Relaxed structures from a DFT study of Ir on Zr's site in ZrO2 (Pca21)

They can include metastable forms and reference structures, such as a clean host or a free molecule. Learned potentials proposed many of the starting structures, and made any amorphous part.

A periodic cell (IrO128Zr63, charge -2, atomic moments summing to 0.9 μB), relaxed in r2SCAN:
192
Lattice="0 10.1442 10.1948 0 10.1442 -10.1948 -10.5722 10.1442 0" pbc="T T T"
O -1.221 10.44 -8.979
O -3.878 15.027 -8.926
O -6.51 15.416 -8.924
O -9.163 20.142 -8.943
O -1.971 13.093 -8.281
O -7.235 18.12 -8.348
Zr -0.161 9.031 -7.717
Zr -2.792 11.328 -7.687
Zr -5.452 14.039 -7.661
Zr -8.097 16.416 -7.647
O -1.405 10.341 -6.403
O -4.073 15.029 -6.374
O -6.717 15.393 -6.372
O -9.3 20.008 -6.37
O -0.701 7.959 -5.835
O -3.329 12.319 -5.797
O -5.984 13.025 -5.825
O -8.612 17.363 -5.783
O -3.352 17.402 -5.839
O -5.989 18.095 -5.829
O -0.698 13.131 -5.619
O -8.491 22.377 -5.591
Zr -10.366 21.504 -5.184
Zr -2.454 8.972 -5.129
Zr -5.115 11.328 -5.115
Zr -7.77 14.025 -5.092
Zr -2.502 14.037 -5.078
Zr -10.415 16.407 -5.097
Zr -5.125 16.399 -5.104
Zr -7.768 19.097 -5.112
O -1.212 10.36 -3.864
O -1.205 5.244 -3.815
O -3.855 9.951 -3.84
O -6.501 10.313 -3.843
O -9.136 15.023 -3.809
O -3.873 15.039 -3.811
O -6.502 15.404 -3.819
O -1.223 15.413 -3.812
O -9.162 20.091 -3.834
O -3.861 20.09 -3.834
O -6.509 20.479 -3.835
O -9.139 25.178 -3.801
O -1.929 7.963 -3.293
O -4.587 12.323 -3.27
O -7.213 13.012 -3.276
O -9.871 17.406 -3.267
O -4.585 17.413 -3.281
O -7.233 18.101 -3.265
O -1.921 18.065 -3.334
O -1.984 13.068 -3.198
O -9.894 22.457 -3.232
O -7.222 23.206 -3.211
Zr -2.786 6.251 -2.564
Zr -5.433 8.963 -2.573
Zr -0.16 8.983 -2.589
Zr -8.125 11.276 -2.567
Zr -2.8 11.325 -2.572
Zr -0.17 14.028 -2.559
Zr -8.097 16.395 -2.552
Zr -2.802 16.414 -2.555
Zr -5.459 19.11 -2.562
Zr -8.107 21.479 -2.586
Zr -0.152 3.828 -2.516
Zr -5.467 14.023 -2.546
O -1.557 20.315 -1.41
O -1.428 5.256 -1.276
O -4.04 9.945 -1.291
O -1.414 10.336 -1.3
O -6.639 10.37 -1.294
O -9.357 15.042 -1.263
O -4.078 15.027 -1.267
O -6.726 15.397 -1.27
O -1.431 15.407 -1.266
O -9.358 20.098 -1.291
O -4.134 20.119 -1.278
O -6.738 20.48 -1.285
O -9.359 25.155 -1.268
O -8.632 12.344 -0.799
O -0.69 2.913 -0.682
O -3.347 7.261 -0.737
O -5.988 7.958 -0.749
O -0.709 7.953 -0.739
O -3.348 12.328 -0.72
O -5.995 13.043 -0.693
O -0.705 13.036 -0.706
O -8.643 17.401 -0.718
O -3.359 17.418 -0.741
O -6.002 18.093 -0.728
O -0.69 18.08 -0.715
O -8.628 22.471 -0.717
O -3.347 22.463 -0.715
O -5.982 23.189 -0.712
O -8.588 27.479 -0.663
Zr -2.449 3.863 0.002
Zr -5.121 6.252 -0.019
Zr -7.761 8.99 -0.049
Zr -2.474 8.962 -0.028
Zr -5.118 11.323 -0.026
Zr -7.806 14.01 0
Zr -2.484 14.037 -0.013
Zr -10.429 16.39 -0.007
Zr -5.128 16.395 -0.011
Zr -7.772 19.099 -0.021
Zr -2.473 19.134 -0.029
Zr -10.403 21.476 -0.025
Zr -5.138 21.479 -0.011
Zr -7.77 24.185 -0.016
Zr -10.396 26.548 0.002
Ir -10.199 11.6 0.329
O -1.218 10.334 1.248
O -9.15 20.097 1.25
O -1.239 5.284 1.271
O -3.86 9.961 1.259
O -6.502 10.329 1.252
O -9.181 14.987 1.308
O -3.858 15.037 1.274
O -6.514 15.402 1.277
O -1.22 15.415 1.283
O -3.869 20.098 1.261
O -6.509 20.468 1.264
O -9.145 25.165 1.291
O -4.579 7.266 1.803
O -1.941 7.958 1.808
O -4.599 12.334 1.833
O -1.945 13.032 1.821
O -9.861 17.395 1.817
O -4.574 17.404 1.818
O -7.224 18.091 1.825
O -1.927 18.144 1.829
O -9.87 22.472 1.818
O -4.583 22.473 1.83
O -7.218 23.17 1.809
O -9.867 27.564 1.842
O -7.279 13.036 1.856
Zr -2.809 6.247 2.526
Zr -5.451 8.964 2.527
Zr -0.165 8.955 2.515
Zr -2.809 11.329 2.529
Zr -5.453 14.04 2.544
Zr -0.162 14.036 2.54
Zr -8.098 16.384 2.544
Zr -2.793 16.42 2.537
Zr -5.443 19.106 2.527
Zr -8.09 21.47 2.52
Zr -0.191 3.886 2.613
Zr -8.092 11.315 2.578
O -9.983 12.173 2.578
O -1.423 5.266 3.823
O -4.061 9.957 3.809
O -6.683 10.328 3.813
O -1.42 10.322 3.785
O -4.063 15.035 3.813
O -6.702 15.413 3.825
O -1.43 15.407 3.826
O -9.346 20.093 3.777
O -4.053 20.103 3.805
O -6.703 20.478 3.805
O -9.37 25.169 3.833
O -9.338 15.012 3.861
O -0.695 7.949 4.342
O -8.628 22.48 4.338
O -3.338 12.326 4.369
O -5.962 13.047 4.38
O -0.711 13.024 4.352
O -8.632 17.399 4.369
O -3.344 17.412 4.363
O -5.978 18.101 4.359
Zr -10.406 21.457 5.05
Zr -2.468 8.952 5.079
Zr -5.116 11.325 5.081
Zr -7.746 14.039 5.128
Zr -2.469 14.029 5.092
Zr -10.408 16.41 5.119
Zr -5.114 16.402 5.085
Zr -7.759 19.103 5.07
O -1.212 10.34 6.32
O -9.157 20.113 6.292
O -3.847 15.032 6.364
O -6.487 15.403 6.372
O -4.593 12.332 6.91
O -1.937 13.021 6.921
O -9.859 17.408 6.937
O -4.566 17.401 6.913
O -7.209 18.091 6.899
O -9.855 22.472 6.865
Zr -2.8 11.308 7.636
Zr -5.432 14.033 7.643
Zr -0.155 9.006 7.674
Zr -8.092 16.416 7.659
O -9.153 19.891 8.779
O -4.054 15.031 8.913
O -6.696 15.402 8.917

A periodic cell (IrO128Zr63, atomic moments summing to 0.9 μB), relaxed in r2SCAN:
192
Lattice="0 10.1442 10.1948 0 10.1442 -10.1948 -10.5722 10.1442 0" pbc="T T T"
O -1.159 10.374 -9.007
O -3.858 15.018 -8.926
O -6.505 15.406 -8.914
O -9.139 20.14 -8.913
O -7.235 18.116 -8.37
O -1.942 13.059 -8.329
Zr -0.172 8.978 -7.68
Zr -2.791 11.334 -7.669
Zr -5.449 14.032 -7.647
Zr -8.096 16.399 -7.641
O -1.419 10.333 -6.4
O -4.074 15.029 -6.371
O -6.721 15.396 -6.366
O -9.343 20.092 -6.377
O -0.707 7.957 -5.827
O -3.348 12.325 -5.824
O -5.995 13.025 -5.817
O -0.706 13.036 -5.801
O -8.64 17.393 -5.814
O -3.367 17.412 -5.843
O -6.004 18.091 -5.832
O -8.636 22.48 -5.82
Zr -2.477 8.959 -5.113
Zr -5.123 11.323 -5.105
Zr -7.774 14.027 -5.095
Zr -2.488 14.02 -5.095
Zr -10.424 16.4 -5.09
Zr -5.128 16.398 -5.102
Zr -7.777 19.093 -5.101
Zr -10.41 21.468 -5.113
O -1.204 5.241 -3.795
O -3.864 9.946 -3.822
O -6.505 10.332 -3.815
O -1.223 10.327 -3.839
O -9.149 15.02 -3.809
O -3.863 15.027 -3.821
O -6.506 15.398 -3.82
O -1.217 15.383 -3.815
O -9.156 20.097 -3.825
O -3.865 20.086 -3.821
O -6.512 20.472 -3.818
O -9.147 25.171 -3.81
O -1.937 7.937 -3.286
O -4.582 12.331 -3.276
O -7.23 13.025 -3.26
O -1.945 13.019 -3.264
O -9.865 17.403 -3.272
O -4.587 17.401 -3.279
O -7.232 18.093 -3.279
O -1.925 18.058 -3.333
O -9.875 22.47 -3.278
O -7.232 23.17 -3.275
Zr -5.449 8.951 -2.556
Zr -0.173 8.955 -2.564
Zr -2.813 11.321 -2.557
Zr -5.451 14.028 -2.556
Zr -0.167 14.023 -2.55
Zr -8.095 16.397 -2.556
Zr -2.805 16.397 -2.559
Zr -5.46 19.101 -2.55
Zr -8.102 21.468 -2.556
Zr -0.138 3.842 -2.527
Zr -2.791 6.233 -2.538
Zr -8.112 11.329 -2.547
O -1.603 20.297 -1.399
O -4.086 9.956 -1.27
O -6.74 10.311 -1.268
O -1.439 10.316 -1.282
O -9.35 15.031 -1.26
O -4.075 15.018 -1.269
O -6.707 15.41 -1.272
O -1.437 15.39 -1.268
O -9.378 20.095 -1.271
O -4.156 20.115 -1.262
O -6.755 20.469 -1.265
O -9.361 25.179 -1.265
O -1.419 5.168 -1.246
O -3.368 17.409 -0.752
O -0.644 2.749 -0.67
O -3.347 7.246 -0.725
O -0.727 7.923 -0.746
O -5.995 7.95 -0.716
O -3.357 12.328 -0.724
O -8.616 12.355 -0.704
O -6.006 13.022 -0.729
O -0.716 13.021 -0.723
O -8.646 17.401 -0.724
O -6.014 18.09 -0.724
O -0.725 18.061 -0.727
O -8.649 22.484 -0.73
O -3.356 22.462 -0.719
O -6.005 23.171 -0.733
O -8.651 27.583 -0.749
Zr -2.469 3.83 0.023
Zr -5.121 6.237 -0.014
Zr -7.756 8.947 0.002
Zr -2.49 8.954 -0.01
Zr -5.129 11.332 -0.003
Zr -2.49 14.029 -0.004
Zr -7.756 14.067 0.005
Zr -10.413 16.396 -0.001
Zr -5.12 16.404 -0.014
Zr -7.779 19.097 -0.002
Zr -2.501 19.111 -0.016
Zr -10.416 21.471 -0.009
Zr -5.149 21.473 0
Zr -7.774 24.179 -0.006
Zr -10.419 26.544 -0.005
Ir -10.187 11.397 0.182
O -1.217 5.274 1.293
O -3.858 9.956 1.276
O -6.492 10.335 1.288
O -1.221 10.328 1.262
O -9.152 15.022 1.295
O -3.858 15.038 1.281
O -6.502 15.409 1.282
O -1.219 15.414 1.286
O -9.148 20.104 1.28
O -3.849 20.113 1.279
O -6.502 20.467 1.283
O -9.145 25.175 1.287
O -4.584 7.257 1.814
O -1.937 7.954 1.814
O -4.581 12.342 1.818
O -7.227 13.035 1.828
O -1.936 13.029 1.823
O -9.859 17.409 1.817
O -4.566 17.416 1.811
O -7.219 18.098 1.835
O -1.932 18.128 1.842
O -9.864 22.478 1.823
O -4.573 22.485 1.824
O -7.215 23.162 1.812
O -9.852 27.57 1.811
O -9.89 12.331 1.91
Zr -2.813 6.256 2.537
Zr -5.435 8.954 2.546
Zr -0.166 8.962 2.536
Zr -2.807 11.33 2.54
Zr -0.163 14.03 2.548
Zr -5.44 19.106 2.548
Zr -8.089 21.472 2.545
Zr -0.182 3.938 2.578
Zr -8.039 11.339 2.584
Zr -5.441 14.041 2.552
Zr -8.094 16.41 2.56
Zr -2.8 16.408 2.551
O -1.437 5.263 3.836
O -4.072 9.963 3.823
O -6.705 10.326 3.836
O -1.426 10.329 3.804
O -9.364 15.046 3.848
O -4.07 15.033 3.83
O -6.713 15.405 3.831
O -1.431 15.399 3.84
O -9.353 20.094 3.833
O -4.061 20.101 3.822
O -6.707 20.475 3.828
O -9.364 25.174 3.833
O -0.712 7.951 4.345
O -3.351 12.334 4.375
O -6.005 13.017 4.361
O -0.71 13.017 4.368
O -8.636 17.409 4.385
O -3.355 17.408 4.369
O -5.99 18.099 4.377
O -8.633 22.475 4.362
Zr -2.479 8.958 5.081
Zr -5.123 11.328 5.1
Zr -7.769 14.041 5.103
Zr -2.473 14.024 5.111
Zr -10.423 16.424 5.125
Zr -5.119 16.402 5.103
Zr -7.765 19.11 5.101
Zr -10.412 21.463 5.085
O -1.215 10.327 6.338
O -3.851 15.028 6.379
O -6.503 15.398 6.374
O -9.145 20.082 6.407
O -4.595 12.338 6.909
O -1.924 13.013 6.94
O -9.871 17.404 6.932
O -4.571 17.393 6.935
O -7.212 18.09 6.916
O -9.849 22.479 6.885
Zr -2.816 11.31 7.644
Zr -5.449 14.031 7.641
Zr -8.102 16.404 7.639
Zr -0.204 8.981 7.671
O -4.072 15.015 8.922
O -6.72 15.407 8.926
O -9.455 20.204 8.962

A periodic cell (IrO128Zr63, charge +2, atomic moments summing to 2.7 μB), relaxed in r2SCAN:
192
Lattice="0 10.1442 10.1948 0 10.1442 -10.1948 -10.5722 10.1442 0" pbc="T T T"
O -1.033 10.388 -9.102
O -3.863 15.022 -8.914
O -6.506 15.403 -8.909
O -7.209 18.104 -8.362
O -1.912 13.044 -8.349
Zr -0.14 8.941 -7.659
Zr -2.82 11.373 -7.633
Zr -5.462 14.036 -7.632
Zr -8.086 16.377 -7.643
O -1.41 10.336 -6.45
O -4.071 15.029 -6.365
O -6.719 15.396 -6.358
O -9.327 20.108 -6.393
O -0.697 7.968 -5.846
O -3.364 12.331 -5.827
O -6.001 13.024 -5.811
O -0.716 13.022 -5.834
O -8.645 17.402 -5.83
O -3.371 17.417 -5.845
O -5.998 18.086 -5.82
O -8.644 22.495 -5.837
Zr -2.482 8.969 -5.124
Zr -5.137 11.32 -5.094
Zr -7.77 14.02 -5.099
Zr -2.488 14.024 -5.088
Zr -10.417 16.407 -5.109
Zr -5.128 16.393 -5.092
Zr -7.768 19.082 -5.089
Zr -10.408 21.468 -5.113
O -1.228 10.323 -3.86
O -1.207 5.26 -3.811
O -3.87 9.941 -3.823
O -6.516 10.337 -3.802
O -9.163 15.015 -3.816
O -3.865 15.016 -3.818
O -6.513 15.382 -3.814
O -1.218 15.371 -3.819
O -9.158 20.089 -3.831
O -3.865 20.076 -3.82
O -6.51 20.464 -3.809
O -9.144 25.166 -3.809
O -1.921 18.041 -3.351
O -1.936 7.933 -3.306
O -4.587 12.324 -3.272
O -1.941 13.007 -3.278
O -9.861 17.389 -3.273
O -4.585 17.389 -3.273
O -7.231 18.078 -3.278
O -9.871 22.465 -3.29
O -7.225 23.161 -3.28
O -7.24 13.015 -3.248
Zr -0.135 3.886 -2.614
Zr -5.446 8.945 -2.559
Zr -0.176 8.949 -2.573
Zr -8.089 11.314 -2.563
Zr -2.814 11.318 -2.555
Zr -5.446 14.022 -2.551
Zr -8.088 16.396 -2.558
Zr -2.806 16.38 -2.566
Zr -8.098 21.459 -2.554
Zr -2.786 6.24 -2.533
Zr -0.161 14.013 -2.549
Zr -5.457 19.096 -2.546
O -1.646 20.257 -1.426
O -4.092 9.949 -1.267
O -6.774 10.286 -1.254
O -1.438 10.3 -1.292
O -4.074 15.012 -1.266
O -6.696 15.413 -1.269
O -1.435 15.384 -1.271
O -9.378 20.075 -1.271
O -4.171 20.118 -1.254
O -6.76 20.461 -1.258
O -9.356 25.175 -1.267
O -1.405 5.08 -1.249
O -9.347 14.943 -1.246
O -0.734 7.887 -0.769
O -3.369 17.405 -0.766
O -8.655 27.595 -0.763
O -3.337 7.227 -0.718
O -5.978 7.941 -0.715
O -3.361 12.328 -0.725
O -6.033 13.006 -0.73
O -0.719 13.011 -0.727
O -8.641 17.361 -0.722
O -6.016 18.084 -0.724
O -0.727 18.053 -0.737
O -8.648 22.479 -0.737
O -3.32 22.468 -0.721
O -5.995 23.168 -0.731
O -0.612 2.56 -0.633
O -8.593 12.275 -0.585
Zr -5.123 6.227 -0.011
Zr -7.708 8.89 0.032
Zr -2.483 8.947 -0.009
Zr -5.12 11.326 0.006
Zr -2.487 14.027 -0.001
Zr -7.718 14.101 0.03
Zr -10.407 16.386 -0.002
Zr -5.113 16.406 -0.015
Zr -7.775 19.086 0.001
Zr -2.522 19.084 -0.033
Zr -10.408 21.464 -0.009
Zr -5.149 21.471 0.005
Zr -7.773 24.167 -0.005
Zr -10.418 26.529 -0.02
Zr -2.539 3.86 0.054
Ir -10.143 11.381 0.2
O -1.231 5.276 1.288
O -9.07 10.045 1.27
O -3.84 9.955 1.278
O -6.452 10.32 1.311
O -1.21 10.323 1.255
O -9.156 15.014 1.308
O -3.852 15.046 1.286
O -6.5 15.404 1.28
O -1.212 15.424 1.285
O -9.136 20.1 1.285
O -3.802 20.145 1.285
O -6.484 20.46 1.287
O -9.144 25.173 1.282
O -4.577 7.254 1.809
O -1.931 7.96 1.817
O -9.878 12.348 1.838
O -4.574 12.346 1.814
O -7.225 13.039 1.836
O -1.929 13.035 1.828
O -9.86 17.403 1.805
O -4.546 17.435 1.792
O -7.212 18.092 1.838
O -1.912 18.158 1.836
O -9.862 22.474 1.826
O -4.567 22.508 1.816
O -7.217 23.16 1.821
O -9.823 27.581 1.789
Zr -0.156 8.965 2.537
Zr -2.795 11.331 2.537
Zr -0.158 14.028 2.547
Zr -2.791 16.419 2.546
Zr -0.197 3.987 2.601
Zr -2.817 6.282 2.551
Zr -5.402 8.945 2.565
Zr -7.967 11.343 2.632
Zr -5.423 14.042 2.565
Zr -8.094 16.419 2.572
Zr -5.436 19.103 2.555
Zr -8.088 21.468 2.553
O -1.435 5.265 3.835
O -4.055 9.968 3.827
O -1.414 10.339 3.8
O -4.062 15.041 3.834
O -6.707 15.403 3.832
O -1.424 15.407 3.834
O -9.352 20.093 3.845
O -4.067 20.111 3.828
O -6.709 20.473 3.837
O -9.353 25.175 3.829
O -6.682 10.314 3.857
O -9.367 15.054 3.857
O -0.712 7.951 4.343
O -3.348 12.339 4.375
O -6.008 13.002 4.352
O -0.697 13.032 4.39
O -8.638 17.41 4.383
O -3.353 17.42 4.359
O -5.989 18.099 4.378
O -8.632 22.468 4.381
Zr -2.476 8.966 5.07
Zr -5.112 11.325 5.113
Zr -7.764 14.046 5.108
Zr -2.477 14.029 5.102
Zr -10.422 16.431 5.137
Zr -5.114 16.405 5.109
Zr -7.769 19.104 5.104
Zr -10.411 21.465 5.092
O -1.221 10.327 6.33
O -3.844 15.027 6.388
O -6.498 15.395 6.376
O -9.145 20.072 6.434
O -4.586 12.337 6.911
O -1.902 13.014 6.947
O -9.868 17.397 6.933
O -4.562 17.388 6.943
O -7.201 18.082 6.913
O -9.838 22.472 6.933
Zr -2.819 11.307 7.633
Zr -5.452 14.026 7.642
Zr -8.098 16.395 7.634
Zr -0.243 8.953 7.65
O -4.073 15.011 8.933
O -6.72 15.404 8.929
O -9.563 20.261 8.986

A periodic cell (IrO64Zr31, charge -1), relaxed in r2SCAN:
96
Lattice="10.5722 0 0 5.2861 -10.1442 0 5.2861 0 -10.1948" pbc="T T T"
Zr 18.676 -6.261 -10.178
Ir 10.757 -8.825 -9.967
O 6.632 -0.166 -8.975
O 14.616 -9.947 -8.934
O 19.875 -9.867 -8.925
O 11.987 -5.256 -8.909
O 17.265 -5.256 -8.897
O 14.622 -4.867 -8.908
O 9.343 -4.834 -8.903
O 11.98 -0.186 -8.942
O 16.555 -7.946 -8.369
O 13.916 -7.254 -8.368
O 11.273 -2.88 -8.364
O 13.917 -2.138 -8.365
O 11.292 -7.931 -8.257
O 8.612 -7.19 -8.296
O 5.975 -2.875 -8.347
O 8.608 -2.146 -8.327
Zr 13.061 -8.971 -7.673
Zr 18.33 -8.939 -7.666
Zr 13.056 -3.866 -7.652
Zr 10.409 -1.17 -7.665
Zr 5.117 -1.143 -7.681
Zr 10.385 -6.199 -7.625
Zr 15.692 -6.237 -7.647
Zr 7.752 -3.866 -7.644
O 9.16 -9.935 -6.377
O 14.445 -9.941 -6.381
O 6.493 -5.244 -6.351
O 11.79 -5.231 -6.357
O 14.424 -4.867 -6.358
O 6.523 -0.188 -6.39
O 11.8 -0.17 -6.405
O 9.141 -4.861 -6.348
O 7.23 -7.94 -5.819
O 12.526 -7.947 -5.822
O 9.885 -7.229 -5.774
O 15.157 -7.242 -5.824
O 7.237 -2.882 -5.796
O 12.518 -2.863 -5.825
O 4.598 -2.174 -5.829
O 9.89 -2.168 -5.815
Zr 16.032 -8.952 -5.126
Zr 10.757 -8.946 -5.106
Zr 8.093 -6.253 -5.076
Zr 13.39 -6.249 -5.088
Zr 5.451 -3.874 -5.079
Zr 10.749 -3.865 -5.074
Zr 8.11 -1.179 -5.105
Zr 13.402 -1.169 -5.114
O 11.998 -0.152 -3.89
O 9.366 -9.957 -3.829
O 14.656 -9.944 -3.84
O 6.739 -5.244 -3.799
O 12.022 -5.249 -3.809
O 9.38 -4.882 -3.804
O 14.671 -4.897 -3.798
O 6.732 -0.176 -3.832
O 6.003 -7.95 -3.29
O 11.302 -7.957 -3.266
O 13.938 -7.26 -3.264
O 6.015 -2.868 -3.262
O 11.307 -2.878 -3.25
O 3.379 -2.199 -3.292
O 8.663 -2.186 -3.281
O 8.639 -7.261 -3.24
Zr 5.145 -1.161 -2.567
Zr 7.735 -8.991 -2.527
Zr 13.105 -8.969 -2.542
Zr 5.144 -6.29 -2.501
Zr 10.413 -6.269 -2.545
Zr 7.791 -3.868 -2.539
Zr 13.074 -3.885 -2.53
Zr 10.454 -1.141 -2.535
O 1.473 -0.438 -1.433
O 14.512 -9.956 -1.299
O 9.237 -9.91 -1.277
O 11.794 -5.284 -1.266
O 6.52 -5.242 -1.26
O 3.879 -4.893 -1.258
O 9.152 -4.886 -1.261
O 6.561 -0.196 -1.29
O 7.152 -7.968 -0.717
O 12.511 -7.962 -0.711
O 9.846 -7.256 -0.705
O 4.558 -7.22 -0.657
O 7.239 -2.867 -0.706
O 4.586 -2.178 -0.738
O 9.89 -2.193 -0.719
O 1.989 -2.972 -0.645
Zr 10.754 -8.964 -0.022
Zr 8.078 -6.27 -0.006
Zr 5.46 -3.877 -0.008
Zr 10.749 -3.894 0.001
Zr 2.814 -1.172 -0.045
Zr 8.142 -1.138 -0.03

A periodic cell (IrO128Zr63, charge +3, atomic moments summing to 1.8 μB), relaxed in r2SCAN:
192
Lattice="0 10.1442 10.1948 0 10.1442 -10.1948 -10.5722 10.1442 0" pbc="T T T"
O -1.031 10.385 -9.113
O -3.868 15.019 -8.906
O -6.505 15.394 -8.903
O -1.881 13.019 -8.375
O -7.193 18.088 -8.35
Zr -0.136 8.93 -7.652
Zr -2.829 11.362 -7.625
Zr -5.46 14.029 -7.626
Zr -8.086 16.365 -7.64
O -1.407 10.33 -6.456
O -4.065 15.024 -6.359
O -6.712 15.394 -6.356
O -9.32 20.101 -6.395
O -0.72 13.006 -5.857
O -8.656 22.497 -5.863
O -0.696 7.963 -5.848
O -3.365 12.328 -5.83
O -6.001 13.017 -5.811
O -8.643 17.396 -5.83
O -3.366 17.412 -5.844
O -5.989 18.082 -5.81
Zr -2.485 8.964 -5.123
Zr -5.136 11.312 -5.091
Zr -7.765 14.02 -5.103
Zr -2.486 14.017 -5.086
Zr -10.413 16.406 -5.112
Zr -5.124 16.388 -5.085
Zr -7.763 19.073 -5.083
Zr -10.405 21.457 -5.113
O -1.228 10.316 -3.862
O -1.211 5.267 -3.815
O -3.87 9.935 -3.819
O -6.514 10.336 -3.793
O -9.162 15.01 -3.82
O -3.865 15.004 -3.812
O -6.512 15.379 -3.81
O -1.219 15.364 -3.819
O -9.156 20.082 -3.831
O -3.863 20.071 -3.815
O -6.508 20.458 -3.803
O -9.142 25.16 -3.805
O -1.935 7.927 -3.306
O -4.585 12.319 -3.272
O -7.235 13.013 -3.259
O -1.938 12.999 -3.281
O -9.859 17.383 -3.272
O -4.576 17.384 -3.268
O -1.916 18.035 -3.346
O -7.228 18.07 -3.272
O -9.867 22.461 -3.3
O -7.222 23.151 -3.284
Zr -0.129 3.915 -2.632
Zr -5.445 8.94 -2.554
Zr -0.174 8.944 -2.569
Zr -8.063 11.325 -2.565
Zr -2.807 16.362 -2.561
Zr -2.788 6.237 -2.526
Zr -2.812 11.31 -2.549
Zr -5.444 14.018 -2.545
Zr -0.157 14.004 -2.546
Zr -8.09 16.389 -2.549
Zr -5.456 19.09 -2.541
Zr -8.097 21.452 -2.55
O -1.647 20.251 -1.422
O -4.098 9.946 -1.261
O -1.437 10.291 -1.288
O -4.069 15.005 -1.261
O -6.692 15.407 -1.265
O -1.43 15.381 -1.266
O -9.377 20.067 -1.263
O -6.758 20.455 -1.251
O -9.353 25.173 -1.264
O -1.404 5.048 -1.246
O -6.793 10.277 -1.241
O -9.35 14.927 -1.241
O -4.168 20.114 -1.25
O -0.737 7.871 -0.771
O -3.366 17.396 -0.765
O -8.656 27.602 -0.764
O -3.333 7.217 -0.711
O -5.968 7.932 -0.711
O -3.363 12.324 -0.723
O -6.045 12.989 -0.737
O -0.718 13.005 -0.725
O -8.64 17.35 -0.713
O -6.014 18.078 -0.72
O -0.724 18.057 -0.732
O -8.648 22.473 -0.736
O -3.32 22.469 -0.726
O -5.994 23.16 -0.73
O -0.642 2.485 -0.592
O -8.613 12.284 -0.605
Zr -5.124 6.219 -0.005
Zr -2.482 8.944 -0.004
Zr -5.118 11.322 0.015
Zr -2.481 14.02 0.007
Zr -7.712 14.103 0.034
Zr -10.404 16.377 0.004
Zr -5.114 16.401 -0.006
Zr -7.775 19.078 0.009
Zr -2.53 19.075 -0.028
Zr -10.407 21.459 -0.002
Zr -5.152 21.464 0.01
Zr -7.772 24.157 -0.001
Zr -10.414 26.52 -0.013
Zr -2.567 3.87 0.057
Zr -7.678 8.861 0.058
Ir -10.151 11.36 0.174
O -1.237 5.266 1.29
O -9.064 10.036 1.266
O -3.832 9.951 1.285
O -6.44 10.307 1.323
O -1.205 10.314 1.262
O -9.163 14.989 1.316
O -3.85 15.04 1.291
O -6.502 15.395 1.285
O -1.209 15.421 1.289
O -9.133 20.093 1.298
O -3.8 20.14 1.29
O -6.482 20.454 1.296
O -9.146 25.166 1.284
O -4.567 7.248 1.811
O -1.923 7.955 1.821
O -9.866 12.299 1.781
O -4.569 12.342 1.817
O -7.228 13.018 1.823
O -1.924 13.03 1.834
O -9.86 17.391 1.811
O -4.541 17.433 1.792
O -7.211 18.082 1.843
O -1.904 18.156 1.835
O -9.858 22.468 1.837
O -4.552 22.514 1.81
O -7.214 23.152 1.829
O -9.813 27.582 1.786
Zr -0.148 8.96 2.546
Zr -2.788 11.329 2.54
Zr -2.79 16.416 2.547
Zr -0.197 3.992 2.607
Zr -2.813 6.28 2.554
Zr -5.389 8.936 2.575
Zr -7.949 11.319 2.638
Zr -5.424 14.035 2.567
Zr -0.158 14.022 2.55
Zr -8.093 16.409 2.577
Zr -5.438 19.092 2.564
Zr -8.087 21.461 2.565
O -1.425 5.252 3.83
O -4.046 9.965 3.833
O -1.408 10.337 3.806
O -4.06 15.035 3.838
O -6.706 15.393 3.836
O -1.424 15.401 3.835
O -4.067 20.107 3.832
O -6.711 20.464 3.849
O -9.348 25.17 3.828
O -6.673 10.304 3.866
O -9.367 15.046 3.861
O -9.351 20.087 3.871
O -0.714 7.944 4.35
O -6.014 12.989 4.345
O -3.346 12.336 4.379
O -0.691 13.031 4.406
O -8.637 17.406 4.386
O -3.354 17.414 4.36
O -5.992 18.093 4.385
O -8.632 22.46 4.403
Zr -2.476 8.968 5.068
Zr -5.111 11.323 5.119
Zr -7.764 14.039 5.109
Zr -2.48 14.025 5.106
Zr -10.417 16.423 5.138
Zr -5.117 16.4 5.113
Zr -7.768 19.093 5.12
Zr -10.413 21.464 5.107
O -1.223 10.318 6.335
O -3.842 15.023 6.393
O -6.497 15.387 6.378
O -9.148 20.065 6.477
O -4.58 12.335 6.911
O -9.867 17.388 6.935
O -4.558 17.384 6.947
O -7.195 18.074 6.918
O -1.887 13.011 6.96
O -9.843 22.467 6.972
Zr -0.266 8.923 7.644
Zr -2.822 11.306 7.631
Zr -5.456 14.021 7.644
Zr -8.092 16.388 7.637
O -4.078 15.004 8.941
O -6.721 15.399 8.935
O -9.574 20.277 9.037
